Relaxed structures: ZrTa2Mo2C5

Biaxial strain was applied to ZrTa2Mo2C5 in the (100) plane. Positive strain is tensile. Indices refer to the conventional cell of the ordered crystal (C2/m). The atoms and the rest of the lattice relaxed, so that the only stress is the imposed one.

ZrTa2Mo2C5 (C2/m), relaxed in PBEsol (GPAW):
{"group": "C2/m", "cell": {"a": 10.437, "b": 3.139, "c": 7.764, "beta": 119.78}, "sites": [["C", "2c", 0, 0, 0.5], ["C", "4i", 0.1017, 0.5, 0.8909], ["C", "4i", 0.2027, 0, 0.3017], ["Mo", "4i", 0.1176, 0.5, 0.4021], ["Ta", "4i", 0.1919, 0, 0.7845], ["Zr", "2a", 0, 0, 0]]}

ZrTa2Mo2C5 (C2/m), +1% biaxial strain in the (100) plane, relaxed in r2SCAN (VASP):
{"group": "C2/m", "cell": {"a": 10.488, "b": 3.189, "c": 7.937, "beta": 119.96}, "sites": [["C", "2c", 0, 0, 0.5], ["C", "4i", 0.1, 0.5, 0.8884], ["C", "4i", 0.2049, 0, 0.3008], ["Mo", "4i", 0.1224, 0.5, 0.4017], ["Ta", "4i", 0.1862, 0, 0.7788], ["Zr", "2a", 0, 0, 0]]}

ZrTa2Mo2C5 (C2/m), +1% biaxial strain in the (100) plane, relaxed in PBEsol (GPAW):
{"group": "C2/m", "cell": {"a": 10.396, "b": 3.17, "c": 7.841, "beta": 120.0}, "sites": [["C", "2c", 0, 0, 0.5], ["C", "4i", 0.1012, 0.5, 0.8904], ["C", "4i", 0.2034, 0, 0.3021], ["Mo", "4i", 0.1185, 0.5, 0.4012], ["Ta", "4i", 0.1909, 0, 0.7835], ["Zr", "2a", 0, 0, 0]]}

ZrTa2Mo2C5 (C2/m), +2% biaxial strain in the (100) plane, relaxed in r2SCAN (VASP):
{"group": "C2/m", "cell": {"a": 10.459, "b": 3.22, "c": 8.016, "beta": 120.23}, "sites": [["C", "2c", 0, 0, 0.5], ["C", "4i", 0.0995, 0.5, 0.8877], ["C", "4i", 0.2057, 0, 0.3013], ["Mo", "4i", 0.1233, 0.5, 0.401], ["Ta", "4i", 0.185, 0, 0.7781], ["Zr", "2a", 0, 0, 0]]}

ZrTa2Mo2C5 (C2/m), +2% biaxial strain in the (100) plane, relaxed in PBEsol (GPAW):
{"group": "C2/m", "cell": {"a": 10.36, "b": 3.201, "c": 7.919, "beta": 120.26}, "sites": [["C", "2c", 0, 0, 0.5], ["C", "4i", 0.1007, 0.5, 0.89], ["C", "4i", 0.2041, 0, 0.3026], ["Mo", "4i", 0.1194, 0.5, 0.4005], ["Ta", "4i", 0.1898, 0, 0.7828], ["Zr", "2a", 0, 0, 0]]}

ZrTa2Mo2C5 (C2/m), +3% biaxial strain in the (100) plane, relaxed in r2SCAN (VASP):
{"group": "C2/m", "cell": {"a": 10.434, "b": 3.252, "c": 8.094, "beta": 120.54}, "sites": [["C", "2c", 0, 0, 0.5], ["C", "4i", 0.099, 0.5, 0.8871], ["C", "4i", 0.2065, 0, 0.302], ["Mo", "4i", 0.1242, 0.5, 0.4003], ["Ta", "4i", 0.1838, 0, 0.7775], ["Zr", "2a", 0, 0, 0]]}

ZrTa2Mo2C5 (C2/m), +3% biaxial strain in the (100) plane, relaxed in PBEsol (GPAW):
{"group": "C2/m", "cell": {"a": 10.328, "b": 3.233, "c": 7.997, "beta": 120.53}, "sites": [["C", "2c", 0, 0, 0.5], ["C", "4i", 0.1004, 0.5, 0.8896], ["C", "4i", 0.2049, 0, 0.3032], ["Mo", "4i", 0.1203, 0.5, 0.3996], ["Ta", "4i", 0.1886, 0, 0.7821], ["Zr", "2a", 0, 0, 0]]}

ZrTa2Mo2C5 (C2/m), +3% biaxial strain in the (100) plane, other dimensions held, relaxed in r2SCAN (VASP):
{"group": "C2/m", "cell": {"a": 10.599, "b": 3.252, "c": 8.094, "beta": 120.44}, "sites": [["C", "2c", 0, 0, 0.5], ["C", "4i", 0.0982, 0.5, 0.8856], ["C", "4i", 0.2067, 0, 0.3017], ["Mo", "4i", 0.1252, 0.5, 0.4005], ["Ta", "4i", 0.1826, 0, 0.7759], ["Zr", "2a", 0, 0, 0]]}

ZrTa2Mo2C5 (C2/m), +3% biaxial strain in the (100) plane, other dimensions held, relaxed in PBEsol (GPAW):
{"group": "C2/m", "cell": {"a": 10.515, "b": 3.233, "c": 7.997, "beta": 120.51}, "sites": [["C", "2c", 0, 0, 0.5], ["C", "4i", 0.0999, 0.5, 0.8884], ["C", "4i", 0.205, 0, 0.3028], ["Mo", "4i", 0.1214, 0.5, 0.3998], ["Ta", "4i", 0.1878, 0, 0.7808], ["Zr", "2a", 0, 0, 0]]}
